Relaxed structures: Si

The amount of Ag in Si was varied, by putting it in place of one Si atom (site 1 of 3) in cells of 36, 24 and 12 atoms. In each cell the atoms and the lattice relaxed.

Ag substituting for Si (site 1 of 3) in Si (Cmcm), 2.78% Ag, spin-polarized, relaxed in r2SCAN (VASP):
36
Lattice="5.7047 5.3778 -0.0433 -5.7047 5.3778 -0.0433 0 -0.1027 12.7649" pbc="T T T"
Si 1.902 8.097 0.474
Si -1.853 7.982 0.646
Si -0.049 2.605 0.689
Si -0.068 0.309 1.149
Si -1.834 5.686 1.105
Ag 1.902 5.804 1.269
Si -3.803 4.625 1.925
Si -0.034 4.48 2.064
Si 3.837 4.48 2.064
Si -3.803 4.514 4.294
Si -0.017 4.482 4.381
Si 3.821 4.482 4.381
Si 0.018 0.209 5.246
Si -1.919 5.586 5.203
Si 1.902 5.581 5.189
Si -1.906 7.881 5.645
Si 1.902 7.893 5.579
Si 0.005 2.503 5.688
Si 0.015 8.063 7.009
Si -1.917 2.686 7.053
Si 1.902 2.679 7.092
Si -1.915 4.985 7.504
Si 1.902 4.984 7.49
Si 0.014 10.362 7.461
Si 0.002 6.073 8.316
Si 3.802 6.073 8.316
Si -3.803 6.077 8.375
Si -3.803 6.128 10.732
Si 0.004 6.124 10.663
Si 3.799 6.124 10.663
Si -1.872 5.046 11.546
Si 1.902 5.074 11.537
Si -0.029 10.424 11.503
Si -0.022 8.136 11.909
Si -1.88 2.758 11.952
Si 1.902 2.759 12.102

Ag substituting for Si (site 1 of 3) in Si (Cmcm), 2.78% Ag, spin-polarized, relaxed in PBEsol (VASP) (doubtful):
36
Lattice="5.7105 5.3559 -0.0447 -5.7105 5.3559 -0.0447 0 -0.1057 12.7599" pbc="T T T"
Si 1.904 8.046 0.41
Si -0.047 2.605 0.697
Si -1.856 7.961 0.652
Si -1.845 5.66 1.116
Si -0.059 0.304 1.16
Ag 1.904 5.779 1.275
Si -3.807 4.577 1.914
Si -0.034 4.492 2.062
Si 3.841 4.492 2.062
Si -3.807 4.476 4.285
Si -0.022 4.452 4.379
Si 3.829 4.452 4.379
Si 0.022 0.19 5.247
Si -1.925 5.545 5.203
Si 1.904 5.539 5.183
Si -1.907 7.837 5.64
Si 1.904 7.847 5.571
Si 0.004 2.481 5.685
Si -1.921 2.653 7.044
Si 0.018 8.009 6.999
Si 1.904 2.646 7.084
Si -1.923 4.946 7.504
Si 1.904 4.945 7.484
Si 0.02 10.302 7.459
Si 0 6.028 8.304
Si 3.807 6.028 8.304
Si -3.807 6.04 8.377
Si -0.001 6.112 10.648
Si 3.808 6.112 10.648
Si -3.807 6.131 10.732
Si -1.876 5.05 11.547
Si -0.027 10.406 11.503
Si 1.904 5.117 11.582
Si -1.858 2.759 11.93
Si -0.045 8.115 11.885
Si 1.904 2.776 12.116

Ag substituting for Si (site 1 of 3) in Si (Cmcm), 4.17% Ag, relaxed in r2SCAN (VASP):
24
Lattice="-1.9233 5.3394 -0.074 7.6364 -0.0204 -0.014 -3.7957 0.1938 -12.846" pbc="T T T"
Si -3.818 2.834 -12.418
Si -0.046 2.81 -12.15
Si 0.021 0.499 -11.67
Ag 3.875 0.526 -11.572
Si -3.715 4.58 -10.841
Si -0.072 4.698 -10.78
Si -3.8 4.551 -8.503
Si -0.043 4.573 -8.464
Si 3.838 0.277 -7.601
Si -0.012 0.314 -7.528
Si 3.829 2.57 -7.175
Si -0.006 2.605 -7.138
Si 1.927 2.756 -5.775
Si -1.913 2.784 -5.749
Si 1.926 5.047 -5.361
Si -1.923 5.072 -5.301
Si 1.944 0.785 -4.446
Si 5.728 0.81 -4.422
Si 1.977 0.832 -2.098
Si 5.697 0.972 -2.077
Si -1.932 5.315 -1.281
Si 1.953 5.131 -1.24
Si 1.953 2.839 -0.851
Si 5.618 2.973 -0.768

Ag substituting for Si (site 1 of 3) in Si (Cmcm), 4.17% Ag, relaxed in PBEsol (VASP):
24
Lattice="-1.9257 5.3272 -0.0791 7.6129 -0.0321 -0.011 -3.7894 0.2094 -12.856" pbc="T T T"
Si -3.84 2.818 -12.458
Si -0.085 2.814 -12.146
Si 0.004 0.5 -11.67
Ag 3.879 0.521 -11.57
Si -3.732 4.558 -10.865
Si -0.067 4.724 -10.799
Si -3.792 4.528 -8.527
Si -0.056 4.559 -8.48
Si 3.832 0.258 -7.611
Si -0.017 0.308 -7.527
Si -0.011 2.599 -7.152
Si 3.819 2.55 -7.189
Si 1.921 2.737 -5.78
Si -1.91 2.774 -5.749
Si 1.919 5.026 -5.376
Si -1.927 5.059 -5.305
Si 1.945 0.778 -4.448
Si 5.711 0.804 -4.411
Si 1.986 0.828 -2.103
Si 5.679 1.003 -2.073
Si -0.007 0.026 -1.178
Si 1.953 5.126 -1.235
Si 1.939 2.833 -0.862
Si 5.558 2.993 -0.76

Ag substituting for Si (site 1 of 3) in Si (Cmcm), 8.33% Ag, relaxed in r2SCAN (VASP):
12
Lattice="3.7791 0 0 1.8895 5.2728 -0.2396 0 -0.5688 13.1655" pbc="T T T"
Si 3.779 2.677 0.306
Ag 3.779 0.397 1.405
Si 3.779 4.235 2.069
Si 3.779 3.885 4.366
Si 1.89 4.97 5.228
Si 3.779 1.986 5.771
Si 1.89 2.207 7.179
Si 1.89 4.486 7.559
Si 1.89 0.322 8.6
Si 1.89 0.644 10.921
Si 3.779 -0.259 11.973
Si 1.89 2.675 12.178

Ag substituting for Si (site 1 of 3) in Si (Cmcm), 8.33% Ag, relaxed in PBEsol (VASP):
12
Lattice="3.763 0 0 1.8815 5.2651 -0.2324 0 -0.5503 13.1587" pbc="T T T"
Si 3.763 2.636 0.327
Ag 3.763 0.357 1.382
Si 3.763 4.232 2.059
Si 3.763 3.896 4.359
Si 1.882 4.982 5.228
Si 3.763 2.006 5.767
Si 1.882 2.219 7.183
Si 1.882 4.498 7.557
Si 1.882 0.341 8.604
Si 1.882 0.67 10.921
Si 3.763 -0.239 11.978
Si 1.882 2.691 12.194
